Relaxed structures: W3MoO12

Biaxial strain was applied to W3MoO12 in the (001) plane. Positive strain is tensile. The atoms and the rest of the lattice relaxed, so that the only stress is the imposed one.

W3MoO12 (P4mm), -2% biaxial strain in the (001) plane, relaxed in PBEsol (VASP):
{"group": "P4mm", "cell": {"a": 5.214, "c": 8.048}, "sites": [["Mo", "1b", 0.5, 0.5, 0.4574], ["O", "1a", 0, 0, 0.2593], ["O", "1a", 0, 0, 0.7584], ["O", "1b", 0.5, 0.5, 0.2435], ["O", "1b", 0.5, 0.5, 0.7414], ["O", "4d", 0.2502, 0.2502, 0.0009], ["O", "4d", 0.2509, 0.2509, 0.4992], ["W", "1a", 0, 0, 0.0414], ["W", "1a", 0, 0, 0.5403], ["W", "1b", 0.5, 0.5, 0.9579]]}

W3MoO12 (P4mm), -1% biaxial strain in the (001) plane, relaxed in PBEsol (VASP):
{"group": "P4mm", "cell": {"a": 5.267, "c": 7.954}, "sites": [["Mo", "1b", 0.5, 0.5, 0.4619], ["O", "1a", 0, 0, 0.2579], ["O", "1a", 0, 0, 0.7572], ["O", "1b", 0.5, 0.5, 0.2447], ["O", "1b", 0.5, 0.5, 0.7429], ["O", "4d", 0.2501, 0.2501, 0.0009], ["O", "4d", 0.2509, 0.2509, 0.4992], ["W", "1a", 0, 0, 0.0365], ["W", "1a", 0, 0, 0.5356], ["W", "1b", 0.5, 0.5, 0.9625]]}

W3MoO12 (P4mm), +1% biaxial strain in the (001) plane, relaxed in PBEsol (VASP):
{"group": "P4mm", "cell": {"a": 5.374, "c": 7.814}, "sites": [["Mo", "1b", 0.5, 0.5, 0.4703], ["O", "1a", 0, 0, 0.2549], ["O", "1a", 0, 0, 0.7545], ["O", "1b", 0.5, 0.5, 0.2475], ["O", "1b", 0.5, 0.5, 0.7459], ["O", "4d", 0.2501, 0.2501, 0.001], ["O", "4d", 0.2507, 0.2507, 0.4994], ["W", "1a", 0, 0, 0.0275], ["W", "1a", 0, 0, 0.5269], ["W", "1b", 0.5, 0.5, 0.971]]}

W3MoO12 (P4mm), +2% biaxial strain in the (001) plane, relaxed in PBEsol (VASP):
{"group": "P4mm", "cell": {"a": 5.427, "c": 7.76}, "sites": [["Mo", "1b", 0.5, 0.5, 0.474], ["O", "1a", 0, 0, 0.2536], ["O", "1a", 0, 0, 0.7534], ["O", "1b", 0.5, 0.5, 0.2489], ["O", "1b", 0.5, 0.5, 0.7472], ["O", "4d", 0.2501, 0.2501, 0.001], ["O", "4d", 0.2506, 0.2506, 0.4995], ["W", "1a", 0, 0, 0.0233], ["W", "1a", 0, 0, 0.5229], ["W", "1b", 0.5, 0.5, 0.9747]]}

W3MoO12 (P4mm), +2% biaxial strain in the (001) plane, other dimensions held, relaxed in PBEsol (VASP):
{"group": "P4mm", "cell": {"a": 5.427, "c": 7.877}, "sites": [["Mo", "1b", 0.5, 0.5, 0.4715], ["O", "1a", 0, 0, 0.252], ["O", "1a", 0, 0, 0.7516], ["O", "1b", 0.5, 0.5, 0.2506], ["O", "1b", 0.5, 0.5, 0.749], ["O", "4d", 0.2501, 0.2501, 0.0009], ["O", "4d", 0.2505, 0.2505, 0.4993], ["W", "1a", 0, 0, 0.0264], ["W", "1a", 0, 0, 0.5258], ["W", "1b", 0.5, 0.5, 0.9723]]}
